Relaxed structures: Si3GeN4SeO

The Ge and Si atoms of Si3GeN4SeO were arranged in different patterns on the sites that they share. All patterns used one cell of 20 atoms with 8 of these sites, and the atoms and the lattice relaxed.

Si3GeN4SeO (P1), P1 order with 46% unlike pairs, relaxed in PBEsol:
20
Lattice="-4.8218 2.7647 -0.0409 -0.0217 -5.4891 -4.846 -4.8043 -2.8096 4.9015" pbc="T T T"
N -2.993 -3.645 -4.271
Si -1.882 -4.75 -3.498
N -2.281 -5.001 -1.828
N -2.532 -2.226 -1.75
O -4.804 -3.745 -1.481
Si -6.415 -3.668 -1.109
Si -3.197 -3.7 -1.088
Si -1.591 -0.901 -1.116
N -2.973 -3.687 0.623
N -6.637 -3.575 0.6
N -1.813 -0.808 0.593
Se -4.887 -6.311 0.933
Se -4.884 -0.779 0.885
Ge -7.844 -4.77 1.396
Si -6.684 -2.028 1.355
Ge -3.02 -2.003 1.389
N -7.083 -2.279 3.025
N -7.334 0.496 3.103
O -4.785 -3.788 3.413
Si -7.999 -0.978 3.765

Si3GeN4SeO (P1), P1 order with 54% unlike pairs, relaxed in PBEsol:
20
Lattice="-4.9145 2.7757 -0.0297 0.0265 -5.5208 -4.8715 -4.9412 -2.8088 4.9137" pbc="T T T"
N -2.996 -3.543 -4.28
Si -1.954 -4.723 -3.488
N -2.716 -2.219 -1.851
N -2.358 -4.91 -1.823
O -4.897 -3.829 -1.473
Ge -6.618 -3.67 -1.075
Si -3.318 -3.66 -1.081
Ge -1.703 -0.893 -1.081
N -3.022 -3.574 0.628
N -6.936 -3.585 0.726
N -2.022 -0.808 0.719
Se -4.994 -0.911 0.84
Se -4.994 -6.464 0.876
Si -8.032 -4.788 1.397
Si -6.895 -1.979 1.389
Si -3.117 -2.011 1.391
N -7.657 0.525 3.026
N -7.299 -2.166 3.055
O -4.923 -3.861 3.434
Si -8.259 -0.916 3.796

Si3GeN4SeO (P1), P1 order with 42% unlike pairs, relaxed in PBEsol:
20
Lattice="-4.8655 2.7703 -0.056 0.0011 -5.5078 -4.8652 -4.8684 -2.8093 4.8903" pbc="T T T"
N -3.049 -3.626 -4.306
Si -1.964 -4.76 -3.535
N -2.338 -5.017 -1.873
N -2.593 -2.157 -1.801
O -4.99 -3.791 -1.545
Si -6.57 -3.667 -1.141
Ge -3.289 -3.679 -1.056
Si -1.665 -0.875 -1.098
N -6.814 -3.527 0.562
N -1.957 -0.833 0.615
N -3.016 -3.593 0.746
Se -5.014 -6.348 0.866
Se -4.904 -0.874 0.876
Ge -7.989 -4.75 1.35
Si -6.772 -2.001 1.374
Si -3.031 -1.991 1.414
N -7.199 -2.239 3.039
N -7.52 0.536 3.037
O -4.918 -3.78 3.448
Si -8.164 -0.944 3.736

Si3GeN4SeO (P1), P1 order with 38% unlike pairs, relaxed in PBEsol:
20
Lattice="-4.8215 2.7655 -0.0463 0.0169 -5.4872 -4.848 -4.8363 -2.8079 4.8993" pbc="T T T"
N -3.116 -3.576 -4.318
Ge -1.899 -4.712 -3.493
N -2.607 -2.22 -1.768
N -2.345 -4.975 -1.732
O -4.868 -3.734 -1.434
Si -6.485 -3.658 -1.089
Si -1.671 -0.905 -1.119
Si -3.261 -3.665 -1.042
N -6.722 -3.557 0.616
N -1.893 -0.9 0.596
N -2.981 -3.604 0.67
Se -4.929 -6.187 0.934
Se -4.846 -0.855 0.923
Ge -7.949 -4.737 1.386
Si -6.711 -2.003 1.378
Si -2.988 -2.022 1.388
N -7.174 -2.257 3.041
N -7.414 0.518 3.022
O -4.904 -3.759 3.374
Si -8.118 -0.939 3.718
